Computed properties of BAlAsSb (Cm)

BAlAsSb was built from GaAlAsSb (Cm; itself made from GaAlSb2 by substitution) by replacing Ga by B.

How was it computed?
Structure relaxed by PBEsol in a DFT program. Relaxed separately: the machine-learned potential PET-OMat-S.

Computing times, on virtual CPUs of a shared Intel Xeon (Granite Rapids) server
Method | k-points | One run
PBEsol | 9×9×5 | 2.1 min on 2 CPUs
PET-OMat-S | n/a | under 1 s on 1 CPU
One run is the wall time to compute the 8-atom cell from scratch, at fixed geometry with those k-points, plus any analysis of its bands, orbitals and charges, which differs between methods.

The density of states is a broadened average over interpolated bands, and can be 20% or more from the value at the Fermi level itself.

What does the calculation predict?
Method | Formation energy (eV/atom) | Volume per atom (Å³) | Bulk modulus (GPa) | Density of states within 0.4 eV of E_F (states/eV per atom)
PBEsol | 0.197 | 20.58 | n/a | 0.09
PET-OMat-S | 0.177 | 21.31 | 70 | n/a

It has no band gap in PBEsol.

What is known of its stability?
At 0 K, PBEsol finds no imaginary vibration at the zone centre. In PBEsol it is unstable against its elements.

Where are the atoms?
The crystal is monoclinic (Cm). Its primitive cell in extended XYZ format, in Å:
8
Lattice="6.5518 -1.9165 0.0333 6.5518 1.9165 0.0333 -1.1593 0 6.5498" pbc="T T T"
Al 6.091 0 3.196
Al 13.039 0 0.213
B 9.633 0 1.805
B 2.366 0 4.805
As 11.688 0 2.15
As 8.521 0 3.693
Sb 2.558 0 0.488
Sb 4.578 0 5.254